Relaxed structures: NO2

Hydrostatic pressure was applied to NO2. The atoms and the lattice relaxed at each pressure.

NO2 (P-1), relaxed in optB86b-vdW (VASP):
{"group": "P-1", "cell": {"a": 3.94, "b": 3.954, "c": 5.182, "alpha": 102.01, "beta": 98.49, "gamma": 97.73}, "sites": [["N", "2i", 0.0254, 0.3868, 0.3316], ["O", "2i", 0.1785, 0.883, 0.7568], ["O", "2i", 0.2533, 0.5442, 0.2486]]}

NO2 (P-1), relaxed in optPBE-vdW (VASP):
{"group": "P-1", "cell": {"a": 3.979, "b": 4.015, "c": 5.269, "alpha": 102.24, "beta": 98.08, "gamma": 98.38}, "sites": [["N", "2i", 0.0255, 0.386, 0.3308], ["O", "2i", 0.1777, 0.8826, 0.7565], ["O", "2i", 0.2527, 0.5427, 0.2484]]}

NO2 (P-1), relaxed in r2SCAN+D4 (our DFT code):
{"group": "P-1", "cell": {"a": 3.964, "b": 3.978, "c": 5.148, "alpha": 98.59, "beta": 101.58, "gamma": 97.74}, "sites": [["N", "2i", 0.3889, 0.0246, 0.334], ["O", "2i", 0.1248, 0.8255, 0.2479], ["O", "2i", 0.4577, 0.7525, 0.7486]]}

NO2 (P-1), relaxed in sX-LDA (VASP):
{"group": "P-1", "cell": {"a": 3.795, "b": 3.822, "c": 4.894, "alpha": 102.18, "beta": 98.37, "gamma": 98.04}, "sites": [["N", "2i", 0.022, 0.3951, 0.34], ["O", "2i", 0.1843, 0.8791, 0.7514], ["O", "2i", 0.2521, 0.5539, 0.2523]]}

NO2 (P-1), relaxed in LDA (SIESTA):
{"group": "P-1", "cell": {"a": 3.696, "b": 3.751, "c": 4.911, "alpha": 99.21, "beta": 101.69, "gamma": 96.74}, "sites": [["N", "2i", 0.3882, 0.024, 0.3298], ["O", "2i", 0.105, 0.8076, 0.2328], ["O", "2i", 0.4441, 0.7371, 0.7557]]}

NO2 (P-1), at 2 GPa, relaxed in HSE06+D3 (VASP) (doubtful: two programs disagree under rVV10):
{"group": "P-1", "cell": {"a": 3.83, "b": 3.874, "c": 5.005, "alpha": 102.74, "beta": 97.35, "gamma": 98.36}, "sites": [["N", "2i", 0.0237, 0.3906, 0.3362], ["O", "2i", 0.1838, 0.8829, 0.7527], ["O", "2i", 0.2555, 0.5488, 0.2491]]}

NO2 (P-1), at 2 GPa, relaxed in rVV10 (our DFT code) (doubtful: two programs disagree under rVV10):
{"group": "P-1", "cell": {"a": 3.796, "b": 3.803, "c": 5.043, "alpha": 101.61, "beta": 99.2, "gamma": 97.23}, "sites": [["N", "2i", 0.0277, 0.3812, 0.3255], ["O", "2i", 0.183, 0.8967, 0.7662], ["O", "2i", 0.2631, 0.5441, 0.2419]]}

NO2 (P-1), at 2 GPa, relaxed in r2SCAN+D3(BJ) (our DFT code) (doubtful: two programs disagree under rVV10):
{"group": "P-1", "cell": {"a": 3.792, "b": 3.807, "c": 4.952, "alpha": 101.53, "beta": 98.66, "gamma": 97.4}, "sites": [["N", "2i", 0.0272, 0.3842, 0.3295], ["O", "2i", 0.1801, 0.89, 0.7592], ["O", "2i", 0.2603, 0.5433, 0.2438]]}

NO2 (P-1), at 2 GPa, relaxed in optB86b-vdW (VASP):
{"group": "P-1", "cell": {"a": 3.783, "b": 3.81, "c": 4.994, "alpha": 101.71, "beta": 98.81, "gamma": 97.09}, "sites": [["N", "2i", 0.028, 0.3828, 0.3284], ["O", "2i", 0.1823, 0.8954, 0.7622], ["O", "2i", 0.2641, 0.5445, 0.2423]]}

NO2 (P-1), at 2 GPa, relaxed in optPBE-vdW (VASP):
{"group": "P-1", "cell": {"a": 3.821, "b": 3.865, "c": 5.075, "alpha": 101.87, "beta": 98.48, "gamma": 97.64}, "sites": [["N", "2i", 0.0282, 0.3821, 0.3278], ["O", "2i", 0.1811, 0.8948, 0.7617], ["O", "2i", 0.2633, 0.543, 0.2424]]}

NO2 (P-1), at 2 GPa, relaxed in r2SCAN+D4 (our DFT code):
{"group": "P-1", "cell": {"a": 3.793, "b": 3.807, "c": 4.951, "alpha": 101.55, "beta": 98.66, "gamma": 97.39}, "sites": [["N", "2i", 0.0271, 0.3845, 0.3298], ["O", "2i", 0.1802, 0.8897, 0.7591], ["O", "2i", 0.2601, 0.5436, 0.244]]}

NO2 (P-1), at 2 GPa, relaxed in sX-LDA (VASP):
{"group": "P-1", "cell": {"a": 3.674, "b": 3.718, "c": 4.747, "alpha": 102.34, "beta": 98.34, "gamma": 97.63}, "sites": [["N", "2i", 0.0241, 0.3916, 0.3366], ["O", "2i", 0.1874, 0.8896, 0.7572], ["O", "2i", 0.2612, 0.5536, 0.2463]]}

NO2 (P-1), at 2 GPa, relaxed in LDA (SIESTA):
{"group": "P-1", "cell": {"a": 3.613, "b": 3.683, "c": 4.798, "alpha": 99.33, "beta": 101.35, "gamma": 96.25}, "sites": [["N", "2i", 0.3849, 0.026, 0.3284], ["O", "2i", 0.0977, 0.8064, 0.2308], ["O", "2i", 0.4467, 0.7306, 0.7594]]}

NO2 (P-1), at 4 GPa, relaxed in HSE06+D3 (VASP) (doubtful: two programs disagree under rVV10):
{"group": "P-1", "cell": {"a": 3.736, "b": 3.775, "c": 4.878, "alpha": 102.41, "beta": 97.68, "gamma": 97.91}, "sites": [["N", "2i", 0.0249, 0.3887, 0.334], ["O", "2i", 0.1868, 0.8901, 0.7569], ["O", "2i", 0.262, 0.55, 0.2452]]}

NO2 (P-1), at 4 GPa, relaxed in rVV10 (our DFT code) (doubtful: two programs disagree under rVV10):
{"group": "P-1", "cell": {"a": 3.716, "b": 3.72, "c": 4.93, "alpha": 101.28, "beta": 99.38, "gamma": 96.88}, "sites": [["N", "2i", 0.0296, 0.3788, 0.3244], ["O", "2i", 0.1846, 0.9037, 0.7681], ["O", "2i", 0.2697, 0.5438, 0.2388]]}

NO2 (P-1), at 4 GPa, relaxed in r2SCAN+D3(BJ) (our DFT code) (doubtful: two programs disagree under rVV10):
{"group": "P-1", "cell": {"a": 3.703, "b": 3.72, "c": 4.846, "alpha": 101.38, "beta": 98.91, "gamma": 97.01}, "sites": [["N", "2i", 0.0286, 0.3822, 0.3279], ["O", "2i", 0.1826, 0.8972, 0.7625], ["O", "2i", 0.2664, 0.5443, 0.2408]]}

NO2 (P-1), at 4 GPa, relaxed in optB86b-vdW (VASP):
{"group": "P-1", "cell": {"a": 3.704, "b": 3.719, "c": 4.884, "alpha": 101.39, "beta": 99.1, "gamma": 96.61}, "sites": [["N", "2i", 0.0293, 0.381, 0.3271], ["O", "2i", 0.1847, 0.9019, 0.765], ["O", "2i", 0.2696, 0.5453, 0.2393]]}

NO2 (P-1), at 4 GPa, relaxed in optPBE-vdW (VASP):
{"group": "P-1", "cell": {"a": 3.74, "b": 3.772, "c": 4.956, "alpha": 101.51, "beta": 98.83, "gamma": 97.13}, "sites": [["N", "2i", 0.0295, 0.3802, 0.3264], ["O", "2i", 0.1835, 0.9013, 0.7645], ["O", "2i", 0.2691, 0.5435, 0.2393]]}

NO2 (P-1), at 4 GPa, relaxed in r2SCAN+D4 (our DFT code):
{"group": "P-1", "cell": {"a": 3.701, "b": 3.723, "c": 4.847, "alpha": 101.42, "beta": 98.91, "gamma": 97.0}, "sites": [["N", "2i", 0.0285, 0.3825, 0.3282], ["O", "2i", 0.1827, 0.8968, 0.7623], ["O", "2i", 0.2662, 0.5445, 0.2409]]}

NO2 (P-1), at 4 GPa, relaxed in sX-LDA (VASP):
{"group": "P-1", "cell": {"a": 3.603, "b": 3.66, "c": 4.673, "alpha": 102.3, "beta": 98.59, "gamma": 97.26}, "sites": [["N", "2i", 0.0254, 0.3904, 0.3354], ["O", "2i", 0.1886, 0.8948, 0.7601], ["O", "2i", 0.2662, 0.5545, 0.2441]]}

NO2 (P-1), at 4 GPa, relaxed in LDA (SIESTA):
{"group": "P-1", "cell": {"a": 3.546, "b": 3.641, "c": 4.72, "alpha": 99.41, "beta": 100.99, "gamma": 95.85}, "sites": [["N", "2i", 0.3827, 0.027, 0.3276], ["O", "2i", 0.0931, 0.8047, 0.2296], ["O", "2i", 0.4486, 0.7265, 0.762]]}

NO2 (P-1), at 8 GPa, relaxed in HSE06+D3 (VASP):
{"group": "P-1", "cell": {"a": 3.615, "b": 3.66, "c": 4.725, "alpha": 102.11, "beta": 98.36, "gamma": 97.18}, "sites": [["N", "2i", 0.0267, 0.3863, 0.332], ["O", "2i", 0.1897, 0.8996, 0.7615], ["O", "2i", 0.2698, 0.5513, 0.2412]]}

NO2 (P-1), at 8 GPa, relaxed in rVV10 (our DFT code):
{"group": "P-1", "cell": {"a": 3.613, "b": 3.617, "c": 4.786, "alpha": 99.71, "beta": 100.87, "gamma": 96.29}, "sites": [["N", "2i", 0.3762, 0.0318, 0.3234], ["O", "2i", 0.0881, 0.8131, 0.2294], ["O", "2i", 0.4558, 0.7227, 0.7644]]}

NO2 (P-1), at 8 GPa, relaxed in r2SCAN+D3(BJ) (our DFT code):
{"group": "P-1", "cell": {"a": 3.596, "b": 3.61, "c": 4.712, "alpha": 101.16, "beta": 99.35, "gamma": 96.39}, "sites": [["N", "2i", 0.0303, 0.38, 0.3265], ["O", "2i", 0.1857, 0.9057, 0.7664], ["O", "2i", 0.2737, 0.5458, 0.2376]]}

NO2 (P-1), at 8 GPa, relaxed in optB86b-vdW (VASP):
{"group": "P-1", "cell": {"a": 3.606, "b": 3.606, "c": 4.742, "alpha": 101.03, "beta": 99.6, "gamma": 95.95}, "sites": [["N", "2i", 0.0311, 0.3787, 0.3259], ["O", "2i", 0.1876, 0.9101, 0.7686], ["O", "2i", 0.2769, 0.5465, 0.2364]]}

NO2 (P-1), at 8 GPa, relaxed in optPBE-vdW (VASP):
{"group": "P-1", "cell": {"a": 3.634, "b": 3.658, "c": 4.805, "alpha": 101.14, "beta": 99.38, "gamma": 96.42}, "sites": [["N", "2i", 0.0316, 0.3781, 0.3253], ["O", "2i", 0.1859, 0.9094, 0.768], ["O", "2i", 0.2765, 0.5452, 0.2364]]}

NO2 (P-1), at 8 GPa, relaxed in r2SCAN+D4 (our DFT code):
{"group": "P-1", "cell": {"a": 3.595, "b": 3.612, "c": 4.712, "alpha": 101.17, "beta": 99.33, "gamma": 96.39}, "sites": [["N", "2i", 0.0303, 0.3801, 0.3266], ["O", "2i", 0.1857, 0.9055, 0.7663], ["O", "2i", 0.2737, 0.5459, 0.2376]]}

NO2 (P-1), at 8 GPa, relaxed in sX-LDA (VASP):
{"group": "P-1", "cell": {"a": 3.499, "b": 3.579, "c": 4.564, "alpha": 102.28, "beta": 98.95, "gamma": 96.66}, "sites": [["N", "2i", 0.027, 0.3884, 0.3338], ["O", "2i", 0.1904, 0.9025, 0.7637], ["O", "2i", 0.2727, 0.5556, 0.2406]]}

NO2 (P-1), at 8 GPa, relaxed in LDA (SIESTA):
{"group": "P-1", "cell": {"a": 3.43, "b": 3.601, "c": 4.604, "alpha": 99.59, "beta": 100.23, "gamma": 95.23}, "sites": [["N", "2i", 0.3797, 0.0281, 0.3269], ["O", "2i", 0.087, 0.8013, 0.2277], ["O", "2i", 0.4515, 0.7211, 0.7648]]}
